Relaxed structures: ErFe2Si2

Films of ErFe2Si2 with (100) faces were cut to different thicknesses. Each has the bulk's composition, and bare surfaces. The in-plane lattice was held at the bulk's, and all atoms relaxed.

The (100) surface of ErFe2Si2 (I4/mmm), 3.9 Å film, spin-polarized, relaxed in PBEsol:
10
Lattice="9.4897 0 0 0 3.888 0 0 0 14.944" pbc="T T F"
Si 1.218 1.944 6.18
Si 8.271 1.944 6.18
Fe 2.324 0 6.778
Fe 7.166 0 6.778
Er 4.745 1.944 6.777
Er 0 0 8.167
Fe 2.421 1.944 8.166
Fe 7.069 1.944 8.166
Si 3.526 0 8.764
Si 5.963 0 8.764

The (100) surface of ErFe2Si2 (I4/mmm), 5.8 Å film, spin-polarized, relaxed in PBEsol:
15
Lattice="9.4897 0 0 0 3.888 0 0 0 16.888" pbc="T T F"
Si 1.216 1.944 6.388
Si 8.273 1.944 6.388
Er 4.745 1.944 6.486
Fe 2.264 0 6.758
Fe 7.225 0 6.758
Er 0 0 8.444
Si 3.625 0 8.444
Si 5.865 0 8.444
Fe 2.375 1.944 8.444
Fe 7.115 1.944 8.444
Fe 2.264 0 10.13
Fe 7.225 0 10.13
Er 4.745 1.944 10.402
Si 1.216 1.944 10.5
Si 8.273 1.944 10.5

The (100) surface of ErFe2Si2 (I4/mmm), 7.8 Å film, spin-polarized, relaxed in PBEsol:
20
Lattice="9.4897 0 0 0 3.888 0 0 0 18.832" pbc="T T F"
Si 1.247 1.944 6.352
Si 8.243 1.944 6.352
Er 4.745 1.944 6.596
Fe 2.377 0 6.735
Fe 7.113 0 6.735
Er 0 0 8.281
Fe 2.416 1.944 8.348
Fe 7.074 1.944 8.348
Si 3.567 0 8.634
Si 5.923 0 8.634
Si 1.178 1.944 10.198
Si 8.312 1.944 10.198
Fe 2.329 0 10.484
Fe 7.161 0 10.484
Er 4.745 1.944 10.551
Fe 2.368 1.944 12.097
Fe 7.122 1.944 12.097
Er 0 0 12.236
Si 3.498 0 12.48
Si 5.991 0 12.48
